Relaxed structures: InS

In a sheet of InS, a fraction x of the In atoms was replaced by Ga. Every composition used one cell of 12 atoms with 6 of these sites, and the atoms and the in-plane lattice relaxed.

A sheet of In2GaS3, relaxed in PBE (VASP):
12
Lattice="-6.6123 0 0 3.3062 -5.7265 0 0 0 17.9879" pbc="T T F"
S -1.191 -5.654 6.489
S -4.302 -3.777 6.489
S -1.12 -2.021 6.489
Ga -2.204 -3.818 7.544
In -2.204 0 7.595
In 1.102 -1.909 7.772
In -2.204 -3.818 10.216
Ga 1.102 -1.909 10.444
In -2.204 0 10.393
S -4.426 -3.705 11.499
S -0.995 -1.949 11.499
S -4.497 -0.072 11.499

A sheet of InGa5S6, relaxed in PBE (VASP):
12
Lattice="-6.3643 0 0 3.1821 -5.5116 0 0 0 17.6952" pbc="T T F"
S 2.088 -3.674 6.498
S -1.044 -1.808 6.498
S -4.226 -0.029 6.498
Ga -2.121 -3.674 7.468
Ga 1.061 -1.837 7.612
Ga -2.121 0 7.612
In -2.121 -3.674 10.081
Ga 1.061 -1.837 10.104
Ga -2.121 0 10.104
S 1.985 -3.674 11.231
S -0.992 -1.719 11.231
S -4.174 -0.119 11.231
